Relaxed structures from a DFT study of Bi on C's site in SiC (F-43m)

They can include metastable forms and reference structures, such as a clean host or a free molecule. Learned potentials proposed many of the starting structures, and made any amorphous part.

A periodic cell (BiC35Si36, charge +1), relaxed in r2SCAN:
72
Lattice="0 -4.3567 8.7134 8.7134 0 4.3567 -4.3567 8.7134 0" pbc="T T T"
Bi 1.089 1.088 1.09
C -1.165 3.354 1.088
Si -2.234 4.415 2.187
Si 0.046 6.473 2.177
Si 2.447 -0.267 2.446
Si -0.26 2.454 2.441
C -1.153 1.099 3.347
C 3.351 1.092 3.341
C 1.095 3.35 3.335
C -1.092 5.443 3.286
C 3.263 5.436 3.261
C 1.093 7.606 3.265
C 1.087 -1.162 3.351
Si -0.001 0.009 4.377
Si 4.42 0.003 4.404
Si 2.189 2.199 4.364
Si 6.52 2.19 4.357
Si -0.004 4.392 4.415
Si 4.353 4.363 4.355
Si -2.179 6.49 4.42
Si 2.147 6.48 4.353
C 3.286 -1.086 5.449
C 1.09 1.124 5.417
C 3.278 3.276 5.449
C 5.414 5.474 5.447
C 3.19 7.557 5.449
C 5.479 1.103 5.474
C -1.096 3.272 5.457
C -3.279 5.418 5.478
C 1.096 5.437 5.457
Si -0.009 -2.178 6.519
Si 6.538 0.011 6.547
Si 2.187 0.059 6.479
Si -0.003 2.185 6.531
Si 4.369 2.196 6.538
Si -2.188 4.346 6.537
Si 2.184 4.353 6.543
Si 0.054 6.539 6.504
Si 4.339 6.53 6.545
C 1.089 -1.011 7.538
C -1.025 5.443 7.548
C 5.457 -1.082 7.62
C -1.09 1.092 7.615
C 3.282 1.098 7.608
C -3.278 3.185 7.558
C 1.091 3.258 7.617
C 5.438 3.283 7.638
C 3.26 5.445 7.635
Si 2.44 -1.91 8.445
Si 6.531 -2.174 8.708
Si 0.001 0.018 8.703
Si 4.409 0.043 8.699
Si -2.186 2.159 8.712
Si 2.181 2.168 8.697
Si 0.006 4.349 8.696
Si 4.342 4.356 8.725
Si 6.495 2.192 8.763
C 5.416 -3.267 9.77
C 7.617 -1.088 9.801
C 3.348 -1.019 9.796
C 1.117 1.057 9.79
C 5.45 1.087 9.803
C -1.017 3.184 9.8
C 3.251 3.254 9.793
Si 2.122 4.35 10.835
Si 4.377 -2.175 10.884
Si 2.191 0.002 10.883
Si 6.536 0.001 10.892
Si 4.341 2.128 10.851
C 7.538 -3.267 11.903
C 5.445 -1.08 11.98
Si 4.085 4.095 12.805

A periodic cell (BiC35Si36, charge -1), relaxed in r2SCAN:
72
Lattice="0 -4.3567 8.7134 8.7134 0 4.3567 -4.3567 8.7134 0" pbc="T T T"
Bi 1.097 1.064 1.093
C -1.162 3.349 1.079
Si -2.22 4.401 2.194
Si 0.033 6.491 2.191
Si -0.257 2.456 2.438
Si 2.476 -0.298 2.477
C 1.071 -1.159 3.348
C -1.15 1.096 3.346
C 3.345 1.107 3.34
C 1.106 3.345 3.33
C -1.091 5.439 3.284
C 3.264 5.434 3.262
C 1.096 7.608 3.264
Si 6.526 2.197 4.35
Si 4.348 4.357 4.35
Si 2.158 6.496 4.344
Si -0.006 0.006 4.367
Si 4.402 -0.008 4.386
Si 2.194 2.207 4.357
Si -0.007 4.378 4.398
Si -2.169 6.51 4.402
C 1.094 1.121 5.42
C 5.417 5.473 5.45
C 3.281 -1.085 5.455
C 5.478 1.098 5.47
C -1.094 3.271 5.46
C 3.277 3.278 5.454
C -3.272 5.423 5.474
C 1.091 5.443 5.451
C 3.195 7.557 5.461
Si -0.011 -2.17 6.526
Si 2.19 0.045 6.497
Si -0.005 2.191 6.537
Si 4.367 2.2 6.541
Si -2.181 4.343 6.545
Si 2.183 4.353 6.545
Si 0.044 6.548 6.513
Si 6.545 0.006 6.554
Si 4.337 6.536 6.551
C 1.077 -1.017 7.546
C -1.029 5.438 7.549
C 5.458 -1.081 7.62
C -1.09 1.09 7.613
C 3.279 1.103 7.61
C -3.269 3.189 7.56
C 1.092 3.26 7.617
C 5.436 3.28 7.636
C 3.259 5.441 7.635
Si 2.44 -1.908 8.441
Si 6.531 -2.168 8.704
Si -0.005 0.011 8.699
Si 4.397 0.035 8.693
Si -2.182 2.169 8.704
Si 2.181 2.176 8.694
Si -0.005 4.344 8.69
Si 4.342 4.353 8.717
Si 6.503 2.199 8.755
C 5.414 -3.268 9.773
C 7.615 -1.088 9.8
C 3.344 -1.02 9.8
C 1.114 1.062 9.796
C 5.444 1.092 9.8
C -1.02 3.184 9.786
C 3.253 3.257 9.786
Si 2.134 4.345 10.849
Si 4.368 -2.165 10.892
Si 2.196 -0.006 10.889
Si 6.537 -0.002 10.896
Si 4.336 2.143 10.863
C 7.545 -3.257 11.903
C 5.446 -1.08 11.981
Si 4.068 4.079 12.79

A periodic cell (BiC35Si36, atomic moments summing to 0.3 μB), relaxed in r2SCAN:
72
Lattice="0 -4.3567 8.7134 8.7134 0 4.3567 -4.3567 8.7134 0" pbc="T T T"
Bi 1.096 1.067 1.095
C -1.164 3.352 1.084
Si -2.228 4.408 2.191
Si 0.04 6.482 2.183
Si -0.264 2.461 2.445
Si 2.463 -0.285 2.464
C -1.152 1.097 3.347
C 3.349 1.099 3.34
C 1.101 3.349 3.334
C -1.092 5.442 3.284
C 3.264 5.436 3.262
C 1.094 7.608 3.264
C 1.079 -1.161 3.35
Si 2.151 6.488 4.348
Si -0.004 0.007 4.372
Si 4.412 -0.002 4.395
Si 2.191 2.203 4.359
Si 6.524 2.194 4.354
Si -0.006 4.386 4.406
Si 4.351 4.36 4.352
Si -2.174 6.499 4.411
C 1.092 1.123 5.418
C 5.415 5.474 5.448
C 3.284 -1.086 5.452
C 5.479 1.101 5.472
C -1.095 3.271 5.458
C 3.278 3.277 5.451
C -3.276 5.42 5.476
C 1.094 5.44 5.454
C 3.192 7.556 5.455
Si -0.01 -2.174 6.523
Si 2.188 0.052 6.487
Si -0.004 2.188 6.534
Si 4.368 2.198 6.54
Si -2.184 4.344 6.541
Si 2.184 4.352 6.544
Si 0.049 6.543 6.508
Si 4.338 6.534 6.548
Si 6.541 0.009 6.551
C 1.083 -1.014 7.541
C -1.027 5.44 7.548
C 5.458 -1.082 7.62
C -1.09 1.091 7.615
C 3.28 1.101 7.609
C -3.274 3.186 7.559
C 1.091 3.259 7.617
C 5.437 3.282 7.637
C 3.259 5.443 7.635
Si 2.444 -1.905 8.438
Si 6.531 -2.171 8.706
Si -0.002 0.014 8.701
Si 4.404 0.04 8.695
Si -2.184 2.164 8.707
Si 2.181 2.173 8.696
Si 0 4.346 8.693
Si 4.341 4.354 8.721
Si 6.499 2.196 8.759
C 5.414 -3.267 9.771
C 7.616 -1.088 9.8
C 3.347 -1.019 9.798
C 1.116 1.06 9.793
C 5.448 1.089 9.801
C -1.018 3.184 9.793
C 3.252 3.256 9.79
Si 2.127 4.348 10.842
Si 4.372 -2.169 10.889
Si 2.194 -0.002 10.887
Si 6.537 0 10.894
Si 4.339 2.135 10.856
C 7.541 -3.263 11.903
C 5.446 -1.08 11.981
Si 4.076 4.086 12.797

A periodic cell (BiC35Si36, charge +3), relaxed in r2SCAN:
72
Lattice="0 -4.3567 8.7134 8.7134 0 4.3567 -4.3567 8.7134 0" pbc="T T T"
Bi 1.13 1.125 1.127
C -1.179 3.366 1.083
Si -2.246 4.421 2.192
Si 0.059 6.461 2.177
Si 2.447 -0.334 2.448
Si -0.338 2.45 2.434
C 3.321 1.084 3.309
C 1.103 3.31 3.295
C -1.088 5.442 3.284
C 3.268 5.439 3.265
C 1.104 7.614 3.269
C 1.083 -1.172 3.36
C -1.174 1.099 3.357
Si 2.148 6.477 4.335
Si -0.005 0.009 4.383
Si 4.409 -0.005 4.4
Si 2.183 2.184 4.364
Si 6.5 2.206 4.37
Si -0.011 4.381 4.397
Si 4.353 4.352 4.359
Si -2.175 6.483 4.427
C 3.287 -1.087 5.448
C 1.084 1.125 5.414
C 3.273 3.269 5.441
C 1.126 5.438 5.441
C 5.408 5.474 5.446
C 5.461 1.107 5.464
C -1.095 3.272 5.458
C -3.276 5.42 5.481
C 3.241 7.617 5.47
Si 0.007 -2.16 6.504
Si 2.188 0.07 6.469
Si -0.001 2.184 6.533
Si 4.36 2.199 6.538
Si 2.194 4.344 6.542
Si -2.17 4.363 6.525
Si 0.067 6.541 6.492
Si 6.511 0.028 6.557
Si 4.351 6.516 6.56
C 1.088 -1 7.528
C -1 5.441 7.542
C 5.456 -1.082 7.621
C -1.094 1.093 7.615
C 3.28 1.1 7.611
C -3.256 3.252 7.625
C 1.096 3.258 7.617
C 5.433 3.284 7.639
C 3.258 5.445 7.633
Si 2.442 -1.912 8.377
Si 6.539 -2.17 8.708
Si 0.001 0.024 8.7
Si 4.394 0.039 8.692
Si -2.171 2.143 8.731
Si 2.182 2.169 8.696
Si 0.025 4.341 8.7
Si 4.345 4.363 8.723
Si 6.479 2.199 8.773
C 5.435 -3.261 9.783
C 3.326 -1.052 9.8
C 7.612 -1.086 9.802
C 1.124 1.057 9.788
C 5.435 1.093 9.833
C -1.001 3.174 9.801
C 3.258 3.264 9.803
Si 2.127 4.342 10.835
Si 4.379 -2.185 10.885
Si 2.186 -0.004 10.869
Si 6.536 -0.004 10.901
Si 4.321 2.128 10.851
C 7.591 -3.236 11.956
C 5.436 -1.085 11.977
Si 4.026 4.055 12.758

A periodic cell (BiC35Si36, charge +3, atomic moments summing to 1.5 μB), relaxed in r2SCAN:
72
Lattice="0 -4.3567 8.7134 8.7134 0 4.3567 -4.3567 8.7134 0" pbc="T T T"
Bi 1.091 1.11 1.092
C -1.15 3.333 1.088
Si -2.238 4.408 2.193
Si 0.048 6.475 2.18
Si 2.478 -0.304 2.479
Si -0.31 2.446 2.483
C 1.078 -1.134 3.324
C 3.321 1.101 3.312
C 1.097 3.326 3.318
C -1.093 5.447 3.279
C 3.264 5.437 3.262
C 1.093 7.615 3.262
C -1.174 1.091 3.36
Si 2.146 6.477 4.339
Si -0.011 0.013 4.392
Si 4.418 -0.003 4.404
Si 2.182 2.194 4.38
Si 6.509 2.191 4.363
Si -0.01 4.389 4.411
Si 4.351 4.353 4.354
Si -2.171 6.49 4.419
C 3.284 -1.084 5.444
C 1.082 1.118 5.427
C 3.276 3.272 5.447
C 1.113 5.437 5.443
C 5.419 5.465 5.441
C 5.465 1.105 5.467
C -1.096 3.271 5.456
C -3.279 5.428 5.467
C 3.213 7.582 5.455
Si -0.002 -2.173 6.511
Si 2.193 0.06 6.484
Si -0.003 2.186 6.539
Si 4.361 2.197 6.539
Si 2.191 4.349 6.541
Si -2.176 4.357 6.522
Si 0.069 6.54 6.49
Si 4.343 6.514 6.54
Si 6.519 0.015 6.551
C -1.005 5.441 7.534
C 5.455 -1.083 7.62
C 1.087 -1.029 7.557
C -1.09 1.09 7.621
C 3.28 1.097 7.613
C -3.267 3.219 7.581
C 1.094 3.261 7.617
C 5.436 3.28 7.639
C 3.262 5.447 7.63
Si 2.485 -1.912 8.404
Si 6.539 -2.171 8.707
Si 0.003 0.02 8.708
Si 4.406 0.045 8.695
Si -2.185 2.147 8.714
Si 2.182 2.173 8.696
Si 0.027 4.356 8.691
Si 4.341 4.359 8.718
Si 6.479 2.194 8.776
C 5.43 -3.259 9.777
C 7.617 -1.089 9.806
C 3.333 -1.034 9.802
C 1.11 1.068 9.789
C 5.441 1.085 9.824
C -1.038 3.215 9.79
C 3.256 3.26 9.797
Si 4.329 2.127 10.848
Si 2.127 4.347 10.831
Si 4.388 -2.171 10.882
Si 2.183 0.004 10.879
Si 6.537 -0.003 10.9
C 7.568 -3.255 11.931
C 5.445 -1.085 11.983
Si 4.053 4.063 12.776

A periodic cell (BiC35Si36, charge +2, atomic moments summing to 0.7 μB), relaxed in r2SCAN:
72
Lattice="0 -4.3567 8.7134 8.7134 0 4.3567 -4.3567 8.7134 0" pbc="T T T"
Bi 1.107 1.109 1.11
C -1.172 3.358 1.085
Si -2.24 4.418 2.189
Si 0.054 6.468 2.177
Si 2.449 -0.301 2.45
Si -0.304 2.45 2.436
C 3.338 1.087 3.328
C 1.098 3.327 3.313
C -1.089 5.442 3.285
C 3.266 5.438 3.263
C 1.099 7.61 3.267
C 1.085 -1.167 3.356
C -1.164 1.098 3.353
Si 2.15 6.481 4.345
Si -0.003 0.009 4.381
Si 4.416 -0.001 4.402
Si 2.187 2.19 4.364
Si 6.508 2.198 4.363
Si -0.006 4.386 4.405
Si 4.352 4.358 4.357
Si -2.176 6.487 4.424
C 3.287 -1.087 5.449
C 1.087 1.123 5.416
C 3.276 3.272 5.445
C 1.113 5.438 5.447
C 5.411 5.474 5.446
C 5.47 1.104 5.47
C -1.095 3.271 5.457
C -3.278 5.419 5.479
C 3.216 7.588 5.459
Si -0.002 -2.169 6.51
Si 2.188 0.064 6.474
Si -0.001 2.185 6.532
Si 4.364 2.197 6.538
Si 2.19 4.348 6.542
Si -2.178 4.355 6.529
Si 0.062 6.539 6.497
Si 6.524 0.02 6.553
Si 4.346 6.522 6.553
C 1.088 -1.007 7.532
C -1.012 5.441 7.543
C 5.456 -1.082 7.621
C -1.092 1.092 7.615
C 3.281 1.099 7.61
C -3.268 3.219 7.591
C 1.094 3.258 7.617
C 5.435 3.284 7.638
C 3.259 5.445 7.633
Si 2.441 -1.912 8.406
Si 6.535 -2.172 8.708
Si 0.001 0.022 8.702
Si 4.401 0.041 8.696
Si -2.178 2.151 8.722
Si 2.182 2.169 8.698
Si 0.016 4.346 8.698
Si 4.343 4.359 8.724
Si 6.486 2.195 8.769
C 5.425 -3.264 9.777
C 7.614 -1.087 9.801
C 3.334 -1.038 9.797
C 1.12 1.058 9.789
C 5.44 1.09 9.819
C -1.009 3.179 9.801
C 3.255 3.26 9.799
Si 2.125 4.348 10.836
Si 4.377 -2.181 10.885
Si 2.188 -0.001 10.876
Si 6.535 -0.001 10.896
Si 4.332 2.131 10.853
C 7.561 -3.252 11.926
C 5.44 -1.083 11.979
Si 4.06 4.085 12.786

A periodic cell (BiC35Si36, charge +4, atomic moments summing to 0.7 μB), relaxed in r2SCAN:
72
Lattice="0 -4.3567 8.7134 8.7134 0 4.3567 -4.3567 8.7134 0" pbc="T T T"
Bi 1.118 1.127 1.108
C -1.158 3.341 1.086
Si -2.244 4.412 2.196
Si 0.055 6.468 2.181
Si 2.479 -0.337 2.479
Si -0.347 2.447 2.478
C 1.075 -1.14 3.329
C 3.302 1.098 3.294
C 1.101 3.308 3.299
C -1.091 5.447 3.279
C 3.266 5.438 3.264
C 1.098 7.618 3.265
C -1.184 1.092 3.365
Si 2.145 6.472 4.33
Si -0.013 0.012 4.393
Si 4.413 -0.007 4.402
Si 2.179 2.188 4.379
Si 6.501 2.199 4.369
Si 4.352 4.348 4.357
Si -0.015 4.384 4.403
Si -2.169 6.487 4.424
C 3.284 -1.084 5.444
C 1.079 1.118 5.425
C 3.273 3.269 5.443
C 1.127 5.438 5.437
C 5.416 5.465 5.441
C 5.456 1.108 5.461
C -1.096 3.271 5.457
C -3.277 5.429 5.469
C 3.239 7.613 5.466
Si 0.006 -2.164 6.505
Si 2.194 0.067 6.479
Si -0.003 2.185 6.54
Si 4.357 2.199 6.539
Si 2.195 4.345 6.541
Si -2.168 4.365 6.518
Si 0.075 6.541 6.486
Si 4.348 6.508 6.547
Si 6.508 0.024 6.555
C -0.992 5.441 7.532
C 5.455 -1.082 7.62
C 1.087 -1.022 7.551
C -1.091 1.09 7.62
C 3.279 1.099 7.614
C -3.254 3.252 7.615
C 1.097 3.261 7.617
C 5.434 3.281 7.639
C 3.261 5.447 7.63
Si 2.483 -1.913 8.374
Si 6.544 -2.169 8.706
Si 0.003 0.023 8.707
Si 4.398 0.043 8.69
Si -2.177 2.139 8.723
Si 2.181 2.173 8.694
Si 0.035 4.351 8.693
Si 4.343 4.363 8.718
Si 6.471 2.198 8.78
C 5.44 -3.256 9.783
C 7.615 -1.088 9.806
C 3.322 -1.049 9.805
C 1.114 1.067 9.788
C 5.434 1.087 9.838
C -1.028 3.207 9.79
C 3.26 3.265 9.801
Si 4.316 2.124 10.845
Si 2.128 4.341 10.831
Si 4.389 -2.177 10.883
Si 2.18 0.001 10.872
Si 6.537 -0.006 10.905
C 7.598 -3.238 11.961
C 5.441 -1.087 11.981
Si 4.022 4.038 12.747

A periodic cell (BiC35Si36, charge +4, atomic moments summing to 2.2 μB), relaxed in r2SCAN:
72
Lattice="0 -4.3567 8.7134 8.7134 0 4.3567 -4.3567 8.7134 0" pbc="T T T"
Bi 1.094 1.091 1.087
C -1.136 3.324 1.076
Si -2.241 4.412 2.195
Si 0.048 6.476 2.182
Si 2.49 -0.304 2.488
Si -0.31 2.499 2.487
C 1.077 -1.133 3.318
C -1.128 1.088 3.316
C 3.323 1.102 3.317
C 1.106 3.321 3.311
C -1.089 5.444 3.279
C 3.266 5.437 3.263
C 1.091 7.613 3.266
Si 2.141 6.474 4.343
Si 0 0.008 4.395
Si 4.419 -0.004 4.406
Si 2.187 2.191 4.386
Si 6.503 2.186 4.357
Si -0.012 4.392 4.418
Si 4.351 4.35 4.354
Si -2.174 6.487 4.418
C 3.278 -1.088 5.449
C 1.082 1.116 5.431
C 3.275 3.272 5.449
C 5.422 5.46 5.439
C 5.464 1.104 5.467
C -1.094 3.27 5.455
C -3.281 5.427 5.463
C 1.103 5.435 5.458
C 3.219 7.584 5.454
Si -0.008 -2.179 6.503
Si 6.516 0.011 6.54
Si 2.194 0.064 6.482
Si -0.003 2.186 6.542
Si 4.361 2.195 6.537
Si 2.191 4.346 6.546
Si -2.19 4.351 6.516
Si 0.06 6.546 6.501
Si 4.345 6.507 6.539
C 5.454 -1.084 7.622
C 1.074 -1.039 7.571
C -1.09 1.093 7.619
C 3.277 1.093 7.616
C -3.267 3.217 7.581
C 1.091 3.263 7.619
C 5.442 3.276 7.634
C -1.051 5.436 7.577
C 3.263 5.445 7.63
Si 2.482 -1.864 8.401
Si 6.542 -2.173 8.707
Si 0 0.036 8.707
Si 4.41 0.047 8.691
Si -2.186 2.143 8.712
Si 2.18 2.177 8.697
Si 0.03 4.353 8.701
Si 4.34 4.357 8.716
Si 6.487 2.201 8.767
C 5.432 -3.259 9.778
C 7.618 -1.087 9.802
C 3.318 -1.044 9.812
C 1.11 1.073 9.789
C 5.453 1.083 9.812
C -1.042 3.217 9.788
C 3.259 3.258 9.796
Si 4.332 2.124 10.841
Si 2.126 4.344 10.829
Si 4.394 -2.176 10.888
Si 2.183 0.018 10.881
Si 6.542 -0.004 10.9
C 7.566 -3.254 11.928
C 5.446 -1.084 11.981
Si 4.042 4.055 12.757

A periodic cell (BiC71Si72, charge +1), relaxed in r2SCAN:
144
Lattice="-8.7134 -6.535 6.535 -8.7134 -6.535 -6.535 8.7134 -6.535 6.535" pbc="T T T"
Si -6.266 -6.808 -4.085
C -7.625 -7.705 -3.187
C -5.367 -5.449 -3.186
Si -8.717 -10.901 -2.167
Si -10.881 -8.71 -2.181
Si -8.714 -6.538 -2.152
Si -6.534 -8.774 -2.118
Si -4.301 -6.543 -2.118
C -9.811 -11.982 -1.083
C -5.436 -11.983 -1.082
C -11.971 -9.794 -1.098
C -7.628 -9.837 -1.054
C -3.266 -9.801 -1.09
C -9.8 -7.628 -1.081
C -5.442 -7.635 -1.077
C -3.241 -5.444 -1.057
Si -8.718 -13.056 0.015
Si -10.894 -10.89 -0.002
Si -6.529 -10.907 0.016
Si -2.198 -10.891 0
Si -8.716 -8.726 0.01
Si -4.353 -8.716 0.008
Si 0 -8.69 -0.001
Si -6.539 -6.544 0.006
Si -2.163 -6.531 0.014
Si -4.37 -4.371 0.007
Si -2.231 -2.239 -0.005
C -9.81 -14.156 1.089
C -5.436 -14.156 1.091
C -11.982 -11.983 1.09
C -7.623 -11.982 1.09
C -3.265 -11.982 1.091
Bi 1.086 -11.987 1.094
C -9.81 -9.809 1.091
C -5.436 -9.809 1.091
C -1.166 -9.723 1.092
C -7.623 -7.636 1.09
C -3.292 -7.595 1.088
C 1.09 -7.622 1.09
C -5.465 -5.447 1.091
C -1.068 -5.448 1.09
C -3.292 -3.3 1.093
C 1.089 -3.273 1.091
C -1.166 -1.171 1.09
Si -8.717 -15.239 2.172
Si -10.893 -13.075 2.182
Si -6.53 -13.057 2.165
Si -2.197 -13.073 2.182
Si -13.049 -10.891 2.181
Si -8.717 -10.907 2.165
Si -4.353 -10.89 2.184
Si -10.893 -8.717 2.174
Si -6.53 -8.725 2.171
Si -2.233 -8.656 2.186
Si 2.181 -8.691 2.181
Si -8.708 -6.545 2.175
Si -4.37 -6.523 2.174
Si 0.006 -6.532 2.188
Si -2.163 -4.364 2.166
Si 2.174 -4.363 2.188
Si -0.001 -2.204 2.182
Si -0.268 -10.623 2.45
C -7.628 -14.127 3.235
C -7.619 -9.837 3.235
C -3.241 -5.451 3.238
C -11.971 -14.17 3.278
C -3.266 -14.163 3.271
C -9.81 -11.982 3.263
C -5.436 -11.983 3.264
C -1.166 -11.981 3.35
C -11.98 -9.802 3.271
C -3.275 -9.794 3.279
C 1.091 -9.725 3.347
C -9.805 -7.635 3.258
C -5.446 -7.629 3.263
C -1.091 -7.615 3.278
C 3.267 -7.619 3.272
C 1.09 -5.448 3.28
C -1.087 -3.275 3.271
C 3.271 -3.28 3.278
Si -6.534 -15.19 4.299
Si -8.716 -13.064 4.347
Si -6.53 -10.901 4.348
Si -8.712 -8.774 4.3
Si -6.533 -6.539 4.333
Si -4.301 -4.351 4.3
Si -10.881 -15.254 4.362
Si -4.353 -13.065 4.356
Si -10.893 -10.899 4.356
Si -2.232 -10.886 4.417
Si 2.181 -10.891 4.382
Si -4.366 -8.711 4.362
Si 0.001 -8.657 4.417
Si 4.348 -8.719 4.354
Si -2.18 -6.531 4.36
Si 2.183 -6.529 4.369
Si 4.36 -4.364 4.36
C -7.624 -16.26 5.367
C -9.8 -14.154 5.444
C -5.441 -14.149 5.438
C -7.623 -11.983 5.436
C -9.805 -9.815 5.438
C -5.446 -9.811 5.445
C -7.623 -7.705 5.368
C -3.268 -7.628 5.444
C 5.439 -7.636 5.438
C -5.368 -5.446 5.366
C -3.292 -11.986 5.478
C 1.09 -11.982 5.451
C -1.091 -9.794 5.459
C 3.267 -9.801 5.453
C 1.094 -7.592 5.481
Si -6.264 -17.156 6.265
Si -8.981 -6.807 6.267
Si -4.3 -15.191 6.529
Si -6.539 -13.067 6.528
Si -2.163 -13.059 6.543
Si -8.708 -10.898 6.528
Si -4.37 -10.899 6.549
Si 0.005 -10.885 6.541
Si -6.534 -8.74 6.534
Si -2.181 -8.713 6.542
Si 2.183 -8.704 6.544
Si -4.336 -6.538 6.534
Si 4.361 -6.54 6.533
C -5.367 -16.258 7.624
C -3.241 -14.13 7.629
C -5.466 -11.982 7.625
C -1.068 -11.983 7.626
C -3.241 -9.835 7.623
C 1.089 -9.793 7.626
C -5.368 -7.707 7.627
Si -4.37 -13.065 8.702
Si -2.164 -10.907 8.708
Si 2.174 -10.885 8.71
Si -4.301 -8.774 8.722
Si 4.361 -8.713 8.709
C -3.292 -11.98 9.773
C 1.09 -11.982 9.8
C -1.087 -9.802 9.797
C 3.272 -9.794 9.793
Si -2.232 -13.078 10.834
Si -0.001 -10.892 10.868
C -1.166 -11.984 11.903

A periodic cell (BiC71Si72, atomic moments summing to 0.2 μB), relaxed in r2SCAN:
144
Lattice="-8.7134 -6.535 6.535 -8.7134 -6.535 -6.535 8.7134 -6.535 6.535" pbc="T T T"
Si -6.257 -6.815 -4.08
C -7.624 -7.707 -3.186
C -5.365 -5.447 -3.186
Si -8.717 -10.9 -2.166
Si -10.878 -8.71 -2.18
Si -8.714 -6.541 -2.154
Si -6.53 -8.773 -2.118
Si -4.301 -6.545 -2.12
C -9.81 -11.981 -1.082
C -5.438 -11.982 -1.081
C -11.969 -9.795 -1.098
C -7.627 -9.837 -1.054
C -3.266 -9.801 -1.09
C -9.798 -7.628 -1.078
C -5.44 -7.634 -1.074
C -3.24 -5.445 -1.058
Si -8.717 -13.058 0.015
Si -10.892 -10.888 0
Si -6.528 -10.905 0.017
Si -2.195 -10.89 -0.001
Si -8.714 -8.725 0.011
Si -4.353 -8.718 0.009
Si 0 -8.693 0
Si -6.537 -6.544 0.006
Si -2.162 -6.53 0.014
Si -4.37 -4.372 0.006
Si -2.23 -2.235 -0.006
C -9.808 -14.156 1.091
C -5.437 -14.155 1.09
C -11.981 -11.983 1.091
C -7.622 -11.983 1.09
C -3.263 -11.983 1.092
Bi 1.09 -11.971 1.092
C -9.807 -9.809 1.09
C -5.435 -9.809 1.092
C -1.165 -9.724 1.088
C -7.621 -7.634 1.093
C -3.291 -7.595 1.089
C 1.091 -7.621 1.092
C -5.464 -5.447 1.091
C -1.069 -5.446 1.09
C -3.294 -3.299 1.092
C 1.091 -3.274 1.091
C -1.165 -1.172 1.094
Si -8.716 -15.24 2.172
Si -10.891 -13.076 2.184
Si -6.529 -13.059 2.167
Si -2.194 -13.076 2.184
Si -13.049 -10.889 2.184
Si -8.716 -10.906 2.166
Si -4.352 -10.889 2.184
Si -10.889 -8.718 2.175
Si -6.529 -8.726 2.173
Si -2.229 -8.659 2.187
Si 2.183 -8.693 2.183
Si -8.708 -6.544 2.178
Si -4.369 -6.522 2.175
Si 0.004 -6.529 2.187
Si -2.164 -4.364 2.166
Si 2.177 -4.365 2.188
Si 0 -2.202 2.183
Si -0.271 -10.617 2.453
C -7.627 -14.129 3.236
C -7.616 -9.839 3.237
C -3.241 -5.449 3.239
C -11.967 -14.171 3.279
C -3.267 -14.163 3.273
C -9.807 -11.983 3.263
C -5.435 -11.984 3.262
C -1.165 -11.982 3.349
C -11.977 -9.801 3.273
C -3.276 -9.794 3.28
C 1.093 -9.723 3.349
C -9.804 -7.635 3.258
C -5.445 -7.627 3.261
C -1.092 -7.612 3.276
C 3.267 -7.617 3.271
C 1.089 -5.446 3.279
C -1.087 -3.277 3.27
C 3.273 -3.282 3.277
Si -6.531 -15.192 4.301
Si -8.715 -13.063 4.348
Si -6.527 -10.904 4.348
Si -8.713 -8.775 4.301
Si -6.53 -6.54 4.337
Si -4.303 -4.35 4.301
Si -10.877 -15.255 4.364
Si -4.353 -13.066 4.358
Si -10.89 -10.901 4.356
Si -2.23 -10.886 4.416
Si 2.183 -10.89 4.38
Si -4.367 -8.71 4.363
Si -0.002 -8.656 4.416
Si 4.346 -8.72 4.353
Si -2.179 -6.529 4.36
Si 2.183 -6.526 4.368
Si 4.36 -4.365 4.361
C -7.624 -16.259 5.369
C -9.798 -14.154 5.446
C -5.44 -14.149 5.441
C -7.621 -11.983 5.437
C 1.091 -11.982 5.45
C -9.805 -9.817 5.441
C -5.445 -9.813 5.446
C -7.621 -7.707 5.369
C -3.265 -7.629 5.444
C 5.435 -7.636 5.438
C -5.365 -5.448 5.369
C -3.291 -11.985 5.478
C -1.091 -9.795 5.46
C 3.266 -9.8 5.456
C 1.094 -7.591 5.479
Si -6.26 -17.152 6.265
Si -8.987 -6.815 6.263
Si -4.301 -15.195 6.53
Si -6.536 -13.066 6.529
Si -2.162 -13.058 6.543
Si -8.707 -10.9 6.527
Si 0.004 -10.887 6.541
Si -6.53 -8.738 6.534
Si -2.178 -8.713 6.543
Si 2.182 -8.703 6.544
Si -4.337 -6.541 6.534
Si 4.36 -6.539 6.534
Si -4.369 -10.901 6.551
C -5.366 -16.259 7.629
C -3.239 -14.132 7.629
C -5.464 -11.984 7.627
C -1.068 -11.983 7.627
C -3.239 -9.835 7.624
C 1.09 -9.795 7.625
C -5.367 -7.707 7.624
Si -4.368 -13.065 8.703
Si -2.162 -10.908 8.71
Si 2.175 -10.886 8.71
Si -4.301 -8.771 8.723
Si 4.359 -8.711 8.709
C -3.291 -11.98 9.776
C 1.091 -11.982 9.803
C -1.085 -9.802 9.796
C 3.272 -9.795 9.79
Si -2.23 -13.08 10.838
Si -0.002 -10.89 10.872
C -1.166 -11.982 11.905
